Crystal record: LiCu2Cd (P63/mmc)

The starting structure is that of LiCu2Sn (P6_3/mmc), with Sn replaced by Cd.

We optimised the atoms and lattice with plane-wave PBEsol in Quantum ESPRESSO, keeping the symmetry. For comparison we relaxed it with the machine-learned potential PET-MAD-S 1.6.

Computing times, on virtual CPUs of a shared server
Method | k-points | One run
PBEsol (Quantum ESPRESSO) | 11×11×5 | 75 s on 8 CPUs
PET-MAD-S 1.6 | n/a | under 1 s on 1 CPU
One run is the wall time to compute the 8-atom cell from scratch, at fixed geometry with those k-points, plus any analysis of its bands, orbitals and charges, which differs between methods.

The density of states is a broadened average over interpolated bands, and can be 20% or more from the value at the Fermi level itself.

Method | Formation energy (eV/atom) | Volume per atom (Å³) | Bulk modulus (GPa) | Density of states at E_F (states/eV per atom)
PBEsol | 0.000 | 14.61 | n/a | 0.31
PET-MAD-S 1.6 | −0.013 | 14.85 | 69 | n/a

It has no band gap in PBEsol.

At 0 K, PET-MAD-S 1.6 finds no imaginary vibration in a supercell of 32 atoms.

The crystal is hexagonal, P63/mmc (No. 194), with a = 4.220 Å, c = 7.581 Å. Its sites are Li 2a (0, 0, 0); Cu 4f (2/3, 1/3, 0.089); Cd 2c (1/3, 2/3, 1/4).